Relaxed structures: Zr3Ta2C5

One point defect at a time was put into Zr3Ta2C5: C vacancy (site 2 of 3); Zr vacancy (site 2 of 2). The perfect cell has 30 atoms. Its lattice was held, and the atoms relaxed.

Zr3Ta2C5 (C2/m), relaxed in r2SCAN:
{"group": "C2/m", "cell": {"a": 5.629, "b": 3.25, "c": 13.462, "beta": 98.01}, "sites": [["C", "2a", 0, 0, 0], ["C", "4i", 0.0972, 0.5, 0.7917], ["C", "4i", 0.2016, 0, 0.6048], ["Ta", "4i", 0.1006, 0, 0.3016], ["Zr", "2d", 0, 0.5, 0.5], ["Zr", "4i", 0.2009, 0.5, 0.1023]]}

Zr3Ta2C5 (C2/m), relaxed in PBE:
{"group": "C2/m", "cell": {"a": 5.635, "b": 3.253, "c": 13.471, "beta": 98.01}, "sites": [["C", "2a", 0, 0, 0], ["C", "4i", 0.0973, 0.5, 0.7921], ["C", "4i", 0.2015, 0, 0.6046], ["Ta", "4i", 0.1007, 0, 0.3016], ["Zr", "2d", 0, 0.5, 0.5], ["Zr", "4i", 0.2009, 0.5, 0.1024]]}

A neutral C vacancy (site 2 of 3) in Zr3Ta2C5 (C2/m), 30-atom cell, relaxed in r2SCAN:
29
Lattice="-4.8748 2.8145 0 4.8748 2.8145 0 -1.6249 -0.9382 -13.3306" pbc="T T T"
Zr 1.625 2.815 -12.002
Zr -4.872 2.815 -11.948
Zr -1.624 2.817 -11.948
C -3.248 3.753 -10.552
C 0.001 3.754 -10.552
C -1.625 0.938 -10.543
Ta -3.243 1.868 -9.319
Ta 0.002 1.877 -9.318
Ta 3.246 1.886 -9.319
C -4.873 2.813 -8.064
C -1.625 2.816 -8.064
C 1.623 2.813 -8.07
Zr 1.623 0.937 -6.699
Zr -0.002 3.752 -6.699
Zr -1.627 0.937 -6.592
C -3.249 1.876 -5.247
C -0.003 1.874 -5.247
C 3.25 1.877 -5.247
Ta -4.737 2.732 -4.06
Ta 1.482 2.732 -4.059
Ta -1.627 2.975 -4.06
C 1.624 0.938 -2.766
C 0 3.752 -2.766
Zr -3.321 1.918 -1.33
Zr 0.073 1.918 -1.328
Zr -1.624 4.608 -1.33
C -4.867 2.81 -0.02
C -1.625 2.823 -0.02
C 1.62 2.812 -0.02

A neutral C vacancy (site 2 of 3) in Zr3Ta2C5 (C2/m), 30-atom cell, relaxed in PBE:
29
Lattice="-4.88 2.8174 0 4.88 2.8174 0 -1.6267 -0.9392 -13.3397" pbc="T T T"
Zr -4.877 2.818 -11.955
Zr -1.625 2.82 -11.955
Zr 1.627 2.818 -12.008
C -1.626 0.939 -10.557
C 1.628 0.94 -10.565
C 0.001 3.758 -10.565
Ta -3.247 1.871 -9.325
Ta 0.002 1.879 -9.324
Ta 3.25 1.887 -9.325
C -4.879 2.817 -8.067
C -1.627 2.819 -8.067
C 1.625 2.817 -8.073
Zr 1.625 0.938 -6.704
Zr -0.002 3.756 -6.704
Zr -1.629 0.938 -6.602
C -3.252 1.878 -5.253
C -0.004 1.876 -5.253
C 3.254 1.879 -5.253
Ta -4.746 2.738 -4.062
Ta 1.488 2.738 -4.061
Ta -1.629 2.973 -4.062
C 1.626 0.939 -2.762
C 0 3.756 -2.762
Zr -3.324 1.92 -1.329
Zr 0.072 1.92 -1.327
Zr -1.626 4.614 -1.329
C -4.872 2.812 -0.021
C -1.627 2.827 -0.021
C 1.621 2.814 -0.021

A neutral Zr vacancy (site 2 of 2) in Zr3Ta2C5 (C2/m), 30-atom cell, relaxed in r2SCAN:
{"group": "C2/m", "cell": {"a": 5.629, "b": 9.75, "c": 13.462, "beta": 98.01}, "sites": [["C", "2b", 0, 0.5, 0], ["C", "4g", 0, 0.1665, 0], ["C", "4i", 0.0971, 0, 0.7914], ["C", "4i", 0.1921, 0.5, 0.6087], ["C", "8j", 0.0977, 0.3332, 0.7929], ["C", "8j", 0.2086, 0.1722, 0.6087], ["Ta", "4i", 0.1087, 0.5, 0.305], ["Ta", "8j", 0.0985, 0.1633, 0.3049], ["Zr", "4h", 0, 0.3331, 0.5], ["Zr", "4i", 0.2026, 0, 0.103], ["Zr", "8j", 0.2002, 0.3324, 0.1033]]}

A neutral Zr vacancy (site 2 of 2) in Zr3Ta2C5 (C2/m), 30-atom cell, relaxed in PBE:
{"group": "C2/m", "cell": {"a": 5.635, "b": 9.76, "c": 13.471, "beta": 98.01}, "sites": [["C", "2b", 0, 0.5, 0], ["C", "4g", 0, 0.1664, 0], ["C", "4i", 0.0973, 0, 0.7918], ["C", "4i", 0.1934, 0.5, 0.6081], ["C", "8j", 0.0977, 0.3332, 0.793], ["C", "8j", 0.2076, 0.1715, 0.6081], ["Ta", "4i", 0.1083, 0.5, 0.3048], ["Ta", "8j", 0.0984, 0.1634, 0.3047], ["Zr", "4h", 0, 0.3331, 0.5], ["Zr", "4i", 0.2025, 0, 0.103], ["Zr", "8j", 0.2003, 0.3325, 0.1033]]}
